Relaxed structures: Ca4Co3Ir3Pb2

Biaxial strain was applied to Ca4Co3Ir3Pb2 in the (0001) plane. Positive strain is tensile. The atoms and the rest of the lattice relaxed, so that the only stress is the imposed one.

Ca4Co3Ir3Pb2 (R-3m), spin-polarized, unstable to distortion according to a learned potential, relaxed in r2SCAN (VASP):
{"group": "R-3m", "cell": {"a": 5.491, "c": 27.087}, "sites": [["Ca", "6c", 0, 0, 0.056], ["Ca", "6c", 0, 0, 0.4352], ["Co", "9d", 0, 0.5, 0.5], ["Ir", "9e", 0, 0.5, 0], ["Pb", "6c", 0, 0, 0.2486]]}

Ca4Co3Ir3Pb2 (R-3m), spin-polarized, unstable to distortion according to a learned potential, relaxed in PBEsol (VASP):
{"group": "R-3m", "cell": {"a": 5.435, "c": 26.265}, "sites": [["Ca", "6c", 0, 0, 0.0625], ["Ca", "6c", 0, 0, 0.4417], ["Co", "9e", 0, 0.5, 0], ["Ir", "9d", 0, 0.5, 0.5], ["Pb", "6c", 0, 0, 0.254]]}

Ca4Co3Ir3Pb2 (R-3m), +1% biaxial strain in the (0001) plane, spin-polarized, relaxed in r2SCAN (VASP):
{"group": "R-3m", "cell": {"a": 5.546, "c": 26.908}, "sites": [["Ca", "6c", 0, 0, 0.0659], ["Ca", "6c", 0, 0, 0.4438], ["Co", "9e", 0, 0.5, 0], ["Ir", "9d", 0, 0.5, 0.5], ["Pb", "6c", 0, 0, 0.2513]]}

Ca4Co3Ir3Pb2 (R-3m), +1% biaxial strain in the (0001) plane, spin-polarized, relaxed in PBEsol (VASP):
{"group": "R-3m", "cell": {"a": 5.489, "c": 26.045}, "sites": [["Ca", "6c", 0, 0, 0.0587], ["Ca", "6c", 0, 0, 0.4367], ["Co", "9d", 0, 0.5, 0.5], ["Ir", "9e", 0, 0.5, 0], ["Pb", "6c", 0, 0, 0.246]]}

Ca4Co3Ir3Pb2 (R-3m), +2% biaxial strain in the (0001) plane, spin-polarized, relaxed in r2SCAN (VASP):
{"group": "R-3m", "cell": {"a": 5.601, "c": 26.754}, "sites": [["Ca", "6c", 0, 0, 0.0671], ["Ca", "6c", 0, 0, 0.4436], ["Co", "9e", 0, 0.5, 0], ["Ir", "9d", 0, 0.5, 0.5], ["Pb", "6c", 0, 0, 0.2512]]}

Ca4Co3Ir3Pb2 (R-3m), +2% biaxial strain in the (0001) plane, spin-polarized, relaxed in PBEsol (VASP):
{"group": "R-3m", "cell": {"a": 5.543, "c": 25.847}, "sites": [["Ca", "6c", 0, 0, 0.059], ["Ca", "6c", 0, 0, 0.436], ["Co", "9d", 0, 0.5, 0.5], ["Ir", "9e", 0, 0.5, 0], ["Pb", "6c", 0, 0, 0.246]]}

Ca4Co3Ir3Pb2 (R-3m), +3% biaxial strain in the (0001) plane, spin-polarized, relaxed in r2SCAN (VASP):
{"group": "R-3m", "cell": {"a": 5.656, "c": 26.61}, "sites": [["Ca", "6c", 0, 0, 0.0681], ["Ca", "6c", 0, 0, 0.4435], ["Co", "9e", 0, 0.5, 0], ["Ir", "9d", 0, 0.5, 0.5], ["Pb", "6c", 0, 0, 0.251]]}

Ca4Co3Ir3Pb2 (R-3m), +3% biaxial strain in the (0001) plane, spin-polarized, relaxed in PBEsol (VASP):
{"group": "R-3m", "cell": {"a": 5.598, "c": 25.658}, "sites": [["Ca", "6c", 0, 0, 0.0646], ["Ca", "6c", 0, 0, 0.4407], ["Co", "9e", 0, 0.5, 0], ["Ir", "9d", 0, 0.5, 0.5], ["Pb", "6c", 0, 0, 0.2539]]}

Ca4Co3Ir3Pb2 (R-3m), +3% biaxial strain in the (0001) plane, other dimensions held, spin-polarized, relaxed in r2SCAN (VASP):
{"group": "R-3m", "cell": {"a": 5.656, "c": 27.084}, "sites": [["Ca", "6c", 0, 0, 0.0686], ["Ca", "6c", 0, 0, 0.4441], ["Co", "9e", 0, 0.5, 0], ["Ir", "9d", 0, 0.5, 0.5], ["Pb", "6c", 0, 0, 0.2505]]}

Ca4Co3Ir3Pb2 (R-3m), +3% biaxial strain in the (0001) plane, other dimensions held, spin-polarized, relaxed in PBEsol (VASP):
{"group": "R-3m", "cell": {"a": 5.598, "c": 26.265}, "sites": [["Ca", "6c", 0, 0, 0.0647], ["Ca", "6c", 0, 0, 0.4416], ["Co", "9e", 0, 0.5, 0], ["Ir", "9d", 0, 0.5, 0.5], ["Pb", "6c", 0, 0, 0.2535]]}
